Relaxed structures: MgSb2O6

In MgSb2O6, every Sb atom was replaced by P, As or Bi. Each began in the structure of MgSb2O6, and the atoms and the lattice relaxed within its symmetry.

MgSb2O6 (P42/mnm), relaxed in PBEsol (VASP):
{"group": "P4_2/mnm", "cell": {"a": 4.678, "c": 9.315}, "sites": [["Mg", "2a", 0, 0, 0], ["O", "4f", 0.1908, 0.8092, 0.5], ["O", "8j", 0.1974, 0.8026, 0.171], ["Sb", "4e", 0, 0, 0.3325]]}

MgSb2O6 (P42/mnm), relaxed in PBE (CP2K):
{"group": "P4_2/mnm", "cell": {"a": 4.775, "c": 9.598}, "sites": [["Mg", "2a", 0, 0, 0], ["O", "4f", 0.1906, 0.8094, 0.5], ["O", "8j", 0.1955, 0.8045, 0.17], ["Sb", "4e", 0, 0, 0.3325]]}

MgP2O6 (P42/mnm), relaxed in PBE (CP2K):
{"group": "P4_2/mnm", "cell": {"a": 4.304, "c": 8.176}, "sites": [["Mg", "2a", 0, 0, 0], ["O", "4f", 0.1745, 0.8255, 0.5], ["O", "8j", 0.2039, 0.7961, 0.1848], ["P", "4e", 0, 0, 0.3307]]}

MgAs2O6 (P42/mnm), relaxed in PBE (CP2K):
{"group": "P4_2/mnm", "cell": {"a": 4.546, "c": 8.848}, "sites": [["As", "4e", 0, 0, 0.3317], ["Mg", "2a", 0, 0, 0], ["O", "4f", 0.1825, 0.8175, 0.5], ["O", "8j", 0.2001, 0.7999, 0.1764]]}

MgBi2O6 (P42/mnm), relaxed in PBEsol (VASP):
{"group": "P4_2/mnm", "cell": {"a": 4.852, "c": 9.816}, "sites": [["Bi", "4e", 0, 0, 0.3332], ["Mg", "2a", 0, 0, 0], ["O", "4f", 0.1975, 0.8025, 0.5], ["O", "8j", 0.1916, 0.8084, 0.1647]]}

MgBi2O6 (P42/mnm), relaxed in PBE (CP2K):
{"group": "P4_2/mnm", "cell": {"a": 4.944, "c": 10.071}, "sites": [["Bi", "4e", 0, 0, 0.333], ["Mg", "2a", 0, 0, 0], ["O", "4f", 0.1965, 0.8035, 0.5], ["O", "8j", 0.1905, 0.8095, 0.1647]]}

MgAs2O6 (P42/mnm), held on the lattice of MgSb2O6, relaxed in PBEsol (VASP):
{"group": "P4_2/mnm", "cell": {"a": 4.679, "c": 9.311}, "sites": [["As", "4e", 0, 0, 0.3315], ["Mg", "2a", 0, 0, 0], ["O", "4f", 0.1778, 0.8222, 0.5], ["O", "8j", 0.1976, 0.8024, 0.1802]]}

MgAs2O6 (P42/mnm), held on the lattice of MgSb2O6, relaxed in PBE (CP2K):
{"group": "P4_2/mnm", "cell": {"a": 4.776, "c": 9.598}, "sites": [["As", "4e", 0, 0, 0.3315], ["Mg", "2a", 0, 0, 0], ["O", "4f", 0.1779, 0.8221, 0.5], ["O", "8j", 0.1959, 0.8041, 0.1797]]}
